Relaxed structures: Sn3Ge3N8

Biaxial strain was applied to Sn3Ge3N8 in the (001) plane. Positive strain is tensile. Indices refer to the conventional cell of the ordered crystal (Pm). The atoms and the rest of the lattice relaxed, so that the only stress is the imposed one.

Sn3Ge3N8 (Pm), -1% biaxial strain in the (001) plane, relaxed in PBEsol (VASP):
{"group": "Pm", "cell": {"a": 8.186, "b": 3.21, "c": 8.478, "beta": 118.14}, "sites": [["Ge", "1a", 0.3906, 0, 0.2258], ["Ge", "1b", 0.2521, 0.5, 0.8458], ["Ge", "1b", 0.598, 0.5, 0.7552], ["N", "1a", 0.0027, 0, 0.3725], ["N", "1a", 0.3265, 0, 0.9812], ["N", "1a", 0.6424, 0, 0.3214], ["N", "1a", 0.6464, 0, 0.6726], ["N", "1b", 0.0003, 0.5, 0.7044], ["N", "1b", 0.3026, 0.5, 0.2728], ["N", "1b", 0.3505, 0.5, 0.6915], ["N", "1b", 0.7294, 0.5, 0.0009], ["Sn", "1a", 0.744, 0, 0.1464], ["Sn", "1a", 0.8435, 0, 0.5823], ["Sn", "1b", 0.171, 0.5, 0.4272]]}

Sn3Ge3N8 (Pm), -2% biaxial strain in the (001) plane, relaxed in PBEsol (VASP):
{"group": "Pm", "cell": {"a": 8.103, "b": 3.177, "c": 8.512, "beta": 117.71}, "sites": [["Ge", "1a", 0.3873, 0, 0.2241], ["Ge", "1b", 0.2514, 0.5, 0.8468], ["Ge", "1b", 0.6017, 0.5, 0.7562], ["N", "1a", 0.001, 0, 0.3759], ["N", "1a", 0.3264, 0, 0.9823], ["N", "1a", 0.6403, 0, 0.319], ["N", "1a", 0.6459, 0, 0.6694], ["N", "1b", 0.2971, 0.5, 0.2709], ["N", "1b", 0.3526, 0.5, 0.6945], ["N", "1b", 0.7345, 0.5, 0.0004], ["N", "1b", 0.9996, 0.5, 0.7047], ["Sn", "1a", 0.7449, 0, 0.1459], ["Sn", "1a", 0.8436, 0, 0.5769], ["Sn", "1b", 0.1737, 0.5, 0.4329]]}

Sn3Ge3N8 (Pm), -3% biaxial strain in the (001) plane, relaxed in PBEsol (VASP):
{"group": "Pm", "cell": {"a": 8.02, "b": 3.145, "c": 8.548, "beta": 117.32}, "sites": [["Ge", "1a", 0.3843, 0, 0.2224], ["Ge", "1b", 0.25, 0.5, 0.8477], ["Ge", "1b", 0.605, 0.5, 0.7575], ["N", "1a", 0.0003, 0, 0.3787], ["N", "1a", 0.3255, 0, 0.9831], ["N", "1a", 0.6386, 0, 0.3166], ["N", "1a", 0.6444, 0, 0.666], ["N", "1b", 0.2923, 0.5, 0.2693], ["N", "1b", 0.3544, 0.5, 0.6977], ["N", "1b", 0.74, 0.5, 0.9999], ["N", "1b", 0.9981, 0.5, 0.7049], ["Sn", "1a", 0.7468, 0, 0.1457], ["Sn", "1a", 0.8431, 0, 0.5721], ["Sn", "1b", 0.1772, 0.5, 0.4383]]}

Sn3Ge3N8 (Pm), -3% biaxial strain in the (001) plane, other dimensions held, relaxed in PBEsol (VASP):
{"group": "Pm", "cell": {"a": 8.02, "b": 3.145, "c": 8.391, "beta": 117.87}, "sites": [["Ge", "1a", 0.386, 0, 0.2264], ["Ge", "1b", 0.2556, 0.5, 0.8494], ["Ge", "1b", 0.6029, 0.5, 0.7528], ["N", "1a", 0.3385, 0, 0.9857], ["N", "1a", 0.6393, 0, 0.3212], ["N", "1a", 0.6411, 0, 0.6607], ["N", "1a", 0.9952, 0, 0.3787], ["N", "1b", 0.0014, 0.5, 0.7177], ["N", "1b", 0.2872, 0.5, 0.2636], ["N", "1b", 0.3533, 0.5, 0.6938], ["N", "1b", 0.7443, 0.5, 0.9996], ["Sn", "1a", 0.7366, 0, 0.1409], ["Sn", "1a", 0.8488, 0, 0.5784], ["Sn", "1b", 0.1696, 0.5, 0.4311]]}
